Crystal record: NaInRuH6 (P312)

NaInRuH6 was built from KInRuH6 (P312) by replacing K by Na.

Method
Structure relaxed by PBEsol in our DFT code. Relaxed separately: the hybrid HSE06 (our DFT code), the machine-learned potential MACE-MPA-0 and r2SCAN (our DFT code).

Computing times, on virtual CPUs of a shared AMD EPYC server
Method | k-points | One run
PBEsol (our DFT code) | 7×7×5 | 23 s on 1 CPU
r2SCAN (our DFT code) | 7×7×5 | 12 s on 1 CPU
mTASK (VASP) | 7×7×5 | not given
HSE06 (our DFT code) | 7×7×5 | 60 s on 2 CPUs
RPA@r2SCAN (VASP) | n/a | not given
MACE-MPA-0 | n/a | under 1 s on 1 CPU
One run is the wall time to compute the 9-atom cell from scratch, at fixed geometry with those k-points, plus any analysis of its bands, orbitals and charges, which differs between methods. The RPA's time for a cell covers about twenty starts of its program, on the primitive cell and several k-meshes, which count as one run.

A machine-learned potential finds that this structure, once disturbed, distorts and gains at least 22 meV per atom.

Structure
The crystal is trigonal, P312 (No. 149), with a = 4.676 Å, c = 5.343 Å. Its sites are H 6l (0.0913, 0.3760, 0.295); Na 1a (0, 0, 0); Ru 1d (1/3, 2/3, 1/2); In 1f (2/3, 1/3, 1/2). Na has 6 H at 2.24 Å; In has 6 H at 2.19 Å.

Properties
Property | Method and value
Band gap (eV) | PBEsol gives 2.00, HSE06 gives 3.28, r2SCAN gives 2.34
Formation energy (eV/atom) | PBEsol gives −0.127, HSE06 gives −0.174, MACE-MPA-0 gives −0.145, r2SCAN gives −0.149
Volume per atom (Å³) | PBEsol gives 11.24, HSE06 gives 11.23, MACE-MPA-0 gives 11.27, r2SCAN gives 11.19
Bulk modulus (GPa) | PBEsol gives 42, HSE06 gives 44, MACE-MPA-0 gives 57, r2SCAN gives 44
Harmonic-mean electron mass (m_e) | PBEsol gives 0.655, HSE06 gives 0.639, r2SCAN gives 0.633
Harmonic-mean hole mass (m_e) | PBEsol gives 1.79
Shear modulus (GPa) | PBEsol gives 16, HSE06 gives 18, MACE-MPA-0 gives 24, r2SCAN gives 19

In PBEsol the gap is indirect; the valence edge is mainly H s; the conduction edge is mainly In p and Ru d.

Stability
At 0 K, PBEsol finds no imaginary vibration at the zone centre. The RPA's numerical error is about 5 meV per atom in a crystal with a clear gap and 15 in one without, or at times three times that, so it doesn't resolve smaller differences. In RPA@r2SCAN (VASP), at the PBEsol geometry and so with some strain energy, this crystal's formation energy from the elements is −0.059 eV/atom.